Relaxed structures: GaS

In a sheet of GaS, a fraction x of the S atoms was replaced by Se. Every composition used one cell of 16 atoms with 8 of these sites, and the atoms and the in-plane lattice relaxed.

A sheet of GaS, relaxed in PBEsol (GPAW):
16
Lattice="7.169 0 0 -3.5845 6.2085 0 0 0 17.6565" pbc="T T F"
S 1.792 1.035 6.501
S 5.377 1.035 6.501
S 0 4.139 6.501
S 3.584 4.139 6.501
Ga 0 2.07 7.605
Ga 3.585 2.07 7.605
Ga -1.792 5.174 7.605
Ga 1.792 5.174 7.605
Ga 0 2.07 10.052
Ga 3.585 2.07 10.052
Ga -1.792 5.174 10.052
Ga 1.792 5.174 10.052
S 1.792 1.035 11.156
S 5.377 1.035 11.156
S 0 4.139 11.156
S 3.584 4.139 11.156

A sheet of Ga8SeS7, relaxed in PBEsol (GPAW):
16
Lattice="7.2095 0 0 -3.6048 6.2436 0 0 0 17.7012" pbc="T T F"
S 1.802 1.041 6.525
S 5.407 1.041 6.523
S 0 4.162 6.523
S 3.605 4.162 6.523
Ga 0 2.081 7.618
Ga 3.605 2.081 7.618
Ga -1.802 5.203 7.618
Ga 1.802 5.203 7.617
Ga -0.013 2.089 10.064
Ga 3.618 2.089 10.064
Ga -1.802 5.188 10.064
Ga 1.802 5.203 10.063
S 5.407 1.041 11.155
S -0.001 4.162 11.155
S 3.605 4.162 11.155
Se 1.802 1.041 11.325

A sheet of Ga8Se5S3, relaxed in PBEsol (GPAW):
16
Lattice="7.3753 0.0017 0 -3.6862 6.388 0 0 0 17.8215" pbc="T T F"
Se 1.846 1.064 6.469
Se 3.69 4.26 6.46
S 5.531 1.065 6.626
S 0.001 4.26 6.626
Ga -0.018 2.14 7.678
Ga 3.708 2.122 7.679
Ga -1.826 5.31 7.679
Ga 1.829 5.333 7.679
Ga -0.004 2.132 10.121
Ga 3.69 2.153 10.122
Ga -1.861 5.311 10.122
Ga 1.861 5.315 10.124
S 3.687 4.261 11.175
Se 1.842 1.066 11.33
Se 5.533 1.066 11.34
Se 0.001 4.258 11.34

A sheet of Ga4Se3S, relaxed in PBEsol (GPAW):
16
Lattice="7.4196 0 0 -3.7098 6.4256 0 0 0 17.8516" pbc="T T F"
Se 1.854 1.07 6.505
Se -0.001 4.284 6.494
Se 3.71 4.285 6.505
S 5.566 1.07 6.658
Ga -0.022 2.134 7.704
Ga 3.731 2.129 7.704
Ga -1.851 5.352 7.706
Ga 1.851 5.377 7.704
Ga 3.714 2.14 10.145
Ga -0.004 2.165 10.148
Ga -1.833 5.342 10.148
Ga 1.833 5.347 10.148
S 0.001 4.283 11.194
Se 1.856 1.073 11.347
Se 3.709 4.282 11.347
Se 5.564 1.071 11.358
